Computed properties of AuInS2 (C2/m)

The starting structure is that of MnS (R-3m), with Mn replaced by equal parts of Au and In in one ordered arrangement.

Structure relaxed by PBE in the program VASP. Relaxed separately: the machine-learned potential MACE-MPA-0.

Computing times, on virtual CPUs of a shared server
Method | k-points | One run
PBE (VASP) | 12×12×6 | 2.9 min on 1 CPU
r2SCAN (VASP) | 12×12×6 | 3.8 min on 4 CPUs
MACE-MPA-0 | n/a | under 1 s on 1 CPU
One run is the wall time to compute the 4-atom cell from scratch, at fixed geometry with those k-points, plus any analysis of its bands, orbitals and charges, which differs between methods.

A machine-learned potential finds that this structure, once disturbed, distorts and gains at least 214 meV per atom. The density of states is a broadened average over interpolated bands, and can be 20% or more from the value at the Fermi level itself. The formation energy's elemental references include the S8 molecule. The Fermi velocity is from interpolated bands, which at times puts it 10 to 20% too low.

data_AuInS2
_symmetry_space_group_name_H-M 'C2/m'
_symmetry_Int_Tables_number 12
_cell_length_a 6.898
_cell_length_b 3.783
_cell_length_c 7.3
_cell_angle_alpha 90
_cell_angle_beta 118.05
_cell_angle_gamma 90
loop_
_atom_site_label
_atom_site_fract_x
_atom_site_fract_y
_atom_site_fract_z
S1 0.1989 0 0.7605
In1 0 0 0
Au1 0 0.5 0.5

At 0 K, MACE-MPA-0 finds it unstable, with imaginary vibration at the zone centre (down to 100i cm⁻¹).

Method | Formation energy (eV/atom) | Volume per atom (Å³) | Density of states at E_F (states/eV per atom) | Mean Fermi velocity (10⁵ m/s)
PBE | −0.178 | 21.01 | 0.29 | 5.1
MACE-MPA-0 | −0.193 | 21.32 | n/a | n/a

It has no band gap in PBE, and the states at the Fermi level are mainly S p and Au d.